Computed properties of Rb2AgIrCl6 (P-3m1)

Rb2AgIrCl6 was derived from Cs2NaIrCl6 (P-3m1) by replacing Na by Ag, then replacing Cs by Rb.

Our DFT code relaxed the cell in HSE06, with our DFT code's soft PAW datasets, plane waves to 420 eV, Gaussian smearing of 0.02 eV. A copy was also relaxed with r2SCAN (our DFT code) and the machine-learned potential PET-OMat-S.

Computing times, on virtual CPUs of a shared AMD EPYC server
Method | k-points | One run
HSE06 (our DFT code) | 4×4×4 | 69 s on 2 CPUs
r2SCAN (our DFT code) | 4×4×4 | 43 s on 1 CPU
SCAN (VASP) | 4×4×4 | not given
TASK (GPAW) | 4×4×4 | not given
M06-HF (VASP) | 2×2×2 | not given
HSE06+BSE (VASP) | 4×4×4 | not given
PET-OMat-S | n/a | under 1 s on 1 CPU
One run is the wall time to compute the 10-atom cell from scratch, at fixed geometry with those k-points, plus any analysis of its bands, orbitals and charges, which differs between methods. The time of a method with +BSE in its name includes its semilocal bands and screening, but not the run whose gap it borrows.

Spin-orbit coupling is left out of the properties listed below, though the crystal holds Ir. A review of the runs doubts the band gap from M06-HF (VASP), as the step to a band edge, which was taken from another method's bands, may not hold here.

The crystal is trigonal (P-3m1). Its primitive cell in POSCAR format:
Rb2AgIrCl6
1.0
7.1104 0 0
-3.5552 6.1578 0
0 0 6.8556
Ag Cl Rb Ir
1 6 2 1
Direct
0 0 0
0.3087 0.1543 0.7035
0.6913 0.8457 0.2965
0.8457 0.1543 0.7035
0.1543 0.8457 0.2965
0.8457 0.6913 0.7035
0.1543 0.3087 0.2965
0.6667 0.3333 0.3242
0.3333 0.6667 0.6758
0 0 0.5

Property | HSE06 | r2SCAN | PET-OMat-S
Band gap (eV) | 3.48 | 2.16 | n/a
Formation energy (eV/atom) | −1.274 | −1.348 | −1.270
Volume per atom (Å³) | 30.02 | 28.61 | 30.63
Harmonic-mean electron mass (m_e) | n/a | 1.266 | n/a
Harmonic-mean hole mass (m_e) | n/a | 2.02 | n/a

In HSE06 the gap is indirect. M06-HF typically makes a semiconductor's gap 4.5 eV too wide. The hybrid M06-HF in the program VASP disagrees on the band gap, giving 9.40 eV. Excitons were added by the Bethe-Salpeter equation (HSE06+BSE, in VASP), on r2SCAN bands moved rigidly to the gap of HSE06. In tests, such excitons' binding energies lay 10 to 90% above those of published calculations. The ions are held still. In a polar crystal their screening weakens the real binding, at times severalfold if it is well under 1 eV. In HSE06+BSE, the lowest direct exciton's binding energy is 2.76 eV. The binding energy counts from the smallest direct gap, and that exciton is dark or weak.

At 0 K, HSE06 finds no imaginary vibration at the zone centre, though PET-OMat-S finds almost no stiffness against one strain.